Relaxed structures: MoN

In strained MoN, one Mo atom in 16 (site 1 of 2) was replaced by Ti or W. All runs used one cell of 32 atoms, in which the atoms and the lattice normal to the strained plane relaxed.

MoN (P63/mmc), under -0.8% of biaxial strain in the (0001) plane, relaxed in PBEsol:
{"group": "P6_3/mmc", "cell": {"a": 2.809, "c": 11.352}, "sites": [["Mo", "2a", 0, 0, 0], ["Mo", "2b", 0, 0, 0.25], ["N", "4f", "1/3", "2/3", 0.6292]]}

MoN (P63/mmc), under -0.8% of biaxial strain in the (0001) plane, relaxed in r2SCAN:
{"group": "P6_3/mmc", "cell": {"a": 2.809, "c": 11.473}, "sites": [["Mo", "2a", 0, 0, 0], ["Mo", "2b", 0, 0, 0.25], ["N", "4f", "1/3", "2/3", 0.6301]]}

Ti substituting for Mo (site 1 of 2) in MoN (P63/mmc), under -0.8% of biaxial strain in the (0001) plane, 1 in 16, relaxed in PBEsol:
{"group": "P-6m2", "cell": {"a": 5.617, "c": 11.321}, "sites": [["Mo", "1b", 0, 0, 0.5], ["Mo", "2g", 0, 0, 0.2472], ["Mo", "3j", 0.5002, 0.0005, 0], ["Mo", "3k", 0.5002, 0.0003, 0.5], ["Mo", "6n", 0.0017, 0.5008, 0.2491], ["N", "2h", "1/3", "2/3", 0.379], ["N", "2i", "2/3", "1/3", 0.1202], ["N", "6n", 0.1655, 0.3309, 0.1205], ["N", "6n", 0.3337, 0.1669, 0.3792], ["Ti", "1a", 0, 0, 0]]}

W substituting for Mo (site 1 of 2) in MoN (P63/mmc), under -0.8% of biaxial strain in the (0001) plane, 1 in 16, relaxed in PBEsol:
{"group": "P-6m2", "cell": {"a": 5.617, "c": 11.364}, "sites": [["Mo", "1b", 0, 0, 0.5], ["Mo", "2g", 0, 0, 0.251], ["Mo", "3j", 0.5004, 0.0009, 0], ["Mo", "3k", 0.0001, 0.5, 0.5], ["Mo", "6n", 0.0004, 0.5002, 0.2503], ["N", "2h", "1/3", "2/3", 0.3793], ["N", "2i", "2/3", "1/3", 0.1215], ["N", "6n", 0.1657, 0.3314, 0.12], ["N", "6n", 0.3336, 0.1668, 0.3791], ["W", "1a", 0, 0, 0]]}

W substituting for Mo (site 1 of 2) in MoN (P63/mmc), under -0.8% of biaxial strain in the (0001) plane, 1 in 16, relaxed in r2SCAN:
{"group": "P-6m2", "cell": {"a": 5.617, "c": 11.484}, "sites": [["Mo", "1b", 0, 0, 0.5], ["Mo", "2g", 0, 0, 0.2511], ["Mo", "3j", 0.5005, 0.001, 0], ["Mo", "3k", 0.0001, 0.5, 0.5], ["Mo", "6n", 0.0006, 0.5003, 0.2503], ["N", "2h", "1/3", "2/3", 0.3803], ["N", "2i", "2/3", "1/3", 0.1206], ["N", "6n", 0.1656, 0.3311, 0.1189], ["N", "6n", 0.3336, 0.1668, 0.3799], ["W", "1a", 0, 0, 0]]}
